Relaxed structures: InCrBr3

In InCrBr3, every Cr atom was replaced by Ni, Cu or Sn. Each began in the structure of InCrBr3, and the atoms and the lattice relaxed within its symmetry.

InCrBr3 (P21/c), spin-polarized, relaxed in PBEsol (VASP):
{"group": "P2_1/c", "cell": {"a": 4.066, "b": 14.528, "c": 9.256, "beta": 94.16}, "sites": [["Br", "4e", 0.212, 0.1024, 0.5279], ["Br", "4e", 0.2555, 0.7047, 0.2735], ["Br", "4e", 0.2943, 0.5082, 0.6734], ["Cr", "4e", 0.2336, 0.55, 0.1601], ["In", "4e", 0.2384, 0.1695, 0.962]]}

InCrBr3 (P21/c), spin-polarized, relaxed in LDA (CP2K):
{"group": "P2_1/c", "cell": {"a": 3.961, "b": 14.315, "c": 9.127, "beta": 93.0}, "sites": [["Br", "4e", 0.2235, 0.1033, 0.5278], ["Br", "4e", 0.2561, 0.7086, 0.2739], ["Br", "4e", 0.2828, 0.5064, 0.673], ["Cr", "4e", 0.2398, 0.5523, 0.1588], ["In", "4e", 0.244, 0.1709, 0.9575]]}

InNiBr3 (started in Pnma), spin-polarized, relaxed in LDA (CP2K):
{"group": "P2_1/c", "cell": {"a": 3.714, "b": 14.117, "c": 9.0, "beta": 90.0}, "sites": [["Br", "4e", 0.25, 0.1011, 0.5185], ["Br", "4e", 0.2501, 0.7092, 0.2748], ["Br", "4e", 0.2501, 0.5055, 0.6837], ["In", "4e", 0.2501, 0.1725, 0.9558], ["Ni", "4e", 0.25, 0.553, 0.1536]]}

InCuBr3 (P21/c), relaxed in LDA (CP2K):
{"group": "P2_1/c", "cell": {"a": 3.968, "b": 13.288, "c": 9.043, "beta": 93.3}, "sites": [["Br", "4e", 0.2268, 0.108, 0.5128], ["Br", "4e", 0.2574, 0.7059, 0.294], ["Br", "4e", 0.2814, 0.5275, 0.6673], ["Cu", "4e", 0.2891, 0.5562, 0.1458], ["In", "4e", 0.2217, 0.1652, 0.9703]]}

InSnBr3 (started in Pnma), relaxed in LDA (CP2K):
{"group": "P2_1/c", "cell": {"a": 4.339, "b": 15.673, "c": 8.856, "beta": 90.02}, "sites": [["Br", "4e", 0.2499, 0.7084, 0.3177], ["Br", "4e", 0.25, 0.1335, 0.529], ["Br", "4e", 0.2501, 0.5114, 0.6571], ["In", "4e", 0.25, 0.1733, 0.9134], ["Sn", "4e", 0.25, 0.5587, 0.1593]]}

InCuBr3 (P21/c), held on the lattice of InCrBr3, relaxed in PBEsol (VASP):
{"group": "P2_1/c", "cell": {"a": 4.061, "b": 14.519, "c": 9.284, "beta": 94.13}, "sites": [["Br", "4e", 0.2186, 0.1004, 0.5171], ["Br", "4e", 0.2726, 0.6897, 0.2845], ["Br", "4e", 0.2987, 0.5282, 0.6679], ["Cu", "4e", 0.2975, 0.5538, 0.1355], ["In", "4e", 0.2024, 0.15, 0.9882]]}

InCuBr3 (P21/c), held on the lattice of InCrBr3, relaxed in LDA (CP2K):
{"group": "P2_1/c", "cell": {"a": 3.96, "b": 14.313, "c": 9.132, "beta": 92.99}, "sites": [["Br", "4e", 0.2169, 0.1031, 0.5123], ["Br", "4e", 0.2723, 0.6939, 0.2946], ["Br", "4e", 0.2926, 0.5292, 0.6699], ["Cu", "4e", 0.2941, 0.5531, 0.1439], ["In", "4e", 0.2095, 0.1617, 0.9673]]}
